Relaxed structures: FeCoB2

Films of FeCoB2 with (100) faces were cut to different thicknesses. Each has the bulk's composition, and bare surfaces. Indices refer to the conventional cell of the ordered crystal (Pmn21). The in-plane lattice was held at the bulk's, and all atoms relaxed.

The (100) surface of FeCoB2 (Pmn21), 4.5 Å film, spin-polarized, relaxed in PBEsol:
12
Lattice="5.2125 0 0 0 3.9203 0 0 0 15.985" pbc="T T F"
B 4.161 2.398 6.521
B 1.457 3.494 6.543
Co 4.82 0.428 6.557
Fe 2.246 1.526 6.586
B 1.031 0.548 7.992
B 3.765 1.407 7.992
Co 0.372 2.473 7.992
Fe 2.95 3.403 7.992
Co 4.82 0.428 9.428
Fe 2.246 1.526 9.399
B 1.457 3.494 9.442
B 4.161 2.398 9.463

The (100) surface of FeCoB2 (Pmn21), 6.0 Å film, spin-polarized, relaxed in PBEsol:
16
Lattice="5.2125 0 0 0 3.9203 0 0 0 17.4775" pbc="T T F"
B 4.17 2.423 6.536
B 1.457 3.469 6.544
Co 4.825 0.439 6.583
Fe 2.226 1.52 6.569
B 1.084 0.504 7.991
B 3.745 1.456 7.974
Co 0.391 2.46 7.984
Fe 2.953 3.411 7.966
Co 4.822 0.499 9.493
Fe 2.259 1.45 9.512
B 4.129 2.465 9.486
B 1.467 3.416 9.504
B 1.043 0.463 10.942
B 3.756 1.509 10.934
Co 0.387 2.399 10.895
Fe 2.986 3.48 10.909

The (100) surface of FeCoB2 (Pmn21), 7.5 Å film, spin-polarized, relaxed in PBEsol:
20
Lattice="5.2125 0 0 0 3.9203 0 0 0 18.97" pbc="T T F"
B 4.195 2.415 6.534
B 1.427 3.469 6.542
Co 4.836 0.443 6.588
Fe 2.219 1.521 6.564
Fe 2.947 3.409 7.904
B 1.082 0.515 8.005
B 3.747 1.449 7.978
Co 0.386 2.462 8.012
Co 4.808 0.48 9.485
Fe 2.27 1.463 9.485
B 4.078 2.438 9.485
B 1.499 3.458 9.485
B 1.082 0.515 10.965
B 3.747 1.449 10.992
Co 0.386 2.462 10.958
Fe 2.947 3.409 11.066
Co 4.836 0.443 12.382
Fe 2.219 1.521 12.406
B 4.195 2.415 12.436
B 1.427 3.469 12.428

The (100) surface of FeCoB2 (Pmn21), 9.0 Å film, spin-polarized, relaxed in PBEsol:
24
Lattice="5.2125 0 0 0 3.9203 0 0 0 20.4625" pbc="T T F"
B 4.192 2.411 6.524
B 1.417 3.469 6.539
Co 4.837 0.444 6.572
Fe 2.222 1.521 6.577
Fe 2.952 3.413 7.883
B 1.062 0.511 8.007
B 3.764 1.449 7.979
Co 0.376 2.465 8.011
Fe 2.266 1.461 9.432
Co 4.807 0.483 9.503
B 4.076 2.448 9.496
B 1.498 3.448 9.486
B 1.136 0.488 10.967
B 3.715 1.488 10.977
Co 0.406 2.443 10.959
Fe 2.946 3.421 11.03
Co 4.836 0.505 12.452
B 4.151 2.471 12.456
B 1.449 3.409 12.484
Fe 2.26 1.453 12.58
B 1.02 0.451 13.938
B 3.796 1.509 13.924
Co 0.376 2.404 13.891
Fe 2.991 3.481 13.886
